Magnetic moments of La2Ag2V3O10 (I4/mmm)

The starting structure is that of La2Ag2Ti3O10 (I4/mmm), with Ti replaced by V.

VASP relaxed the atoms and the lattice in PBE+U, with PBE PAW potentials (O, V_pv, Ag, La), a 520 eV cutoff, Gaussian smearing of 0.05 eV, U = 3.25 eV on V d and 6×6×6 k-points along the computed cell's own vectors. r2SCAN was run once at that geometry, with no U, from the same starting spins. The spins are collinear and spin–orbit coupling is left out, so no moment has an orbital part. An atom's moment is the part within a sphere round it, so the atoms' moments needn't add up to the cell's. In a test, such moments on V to Ni lay typically 0.2 to 0.4 μB from measured ordered moments. In a test, a search of spin orders like the one below ended with antiparallel spins for three in four known antiferromagnets, and with parallel ones for seven in eight ferromagnets.

Computing times, on virtual CPUs of a shared Intel Xeon server
Method | k-points | Work | Runs | Total CPU time
PBE+U (VASP) | 6×6×6 | 1 cell of 17 atoms, relaxed | 5 | 5.2 h
r2SCAN (VASP) | 6×6×6 | 1 cell of 17 atoms, fixed geometry | 1 | 1.7 h
A total includes any relaxation, mostly from another method's geometry, and further runs for band edges, spin states, other properties or references, whose cells and meshes can differ.

A machine-learned potential finds that the relaxed structure, once disturbed, distorts and gains about 10 meV per atom or more. The PBE+U formation energy is against the pure elements, each relaxed by the same method but with no U on V. It includes the fitted corrections of Wang et al. (2021) that the Materials Project uses: −0.687 eV for each O and −1.700 eV for each V. In a test on known compounds, such values lay typically 0.05 eV per atom from measured enthalpies, and over 0.18 in one case of ten. It doesn't show whether the crystal is stable against other compounds.

The crystal is tetragonal, I4/mmm (No. 139), with a = 3.934 Å, c = 27.502 Å. These and the sites are of the conventional cell, and the computed one has 17 atoms.

Element | Site | Position | Spin moment in PBE+U (μB) | Spin moment in r2SCAN (μB)
O | 4e | 0, 0, 0.2099 | −0.08 | −0.10
O | 8g | 0, 1/2, 0.1321 | 0.01 | 0.02
O | 4e | 0, 0, 0.0679 | −0.04 | −0.04
O | 4c | 0, 1/2, 0 | 0.02 | 0.02
V | 4e | 0, 0, 0.1471 | 1.02 | 1.00
V | 2a | 0, 0, 0 | 0.98 | 0.98
Ag | 4e | 0, 0, 0.2925 | −0.01 | −0.01
La | 4e | 0, 0, 0.4261 | 0.01 | 0.01

Property | Method and value
Net spin moment of the 17-atom cell | PBE+U gives 3.00 μB, r2SCAN gives 3.00 μB
Formation energy | PBE+U gives −2.521 eV/atom
Volume | PBE+U gives 12.52 Å³ per atom

In PBE+U the state given has parallel spins, and a gap at the computed k-points. Its spins started with sizes of 3 μB on V. The crystal was first relaxed from a start with parallel spins, and two other patterns of signs were then tried at that geometry. The first state is the one given. The nearest other had antiparallel spins that don't cancel, with a net moment of 1.00 μB for this cell, and lay within 1 meV per atom of V of it, above or below. So small a difference leaves the true order open. The relaxation kept the symmetry of the atoms and their starting spins. Any distortions of under 0.02 Å were then averaged out.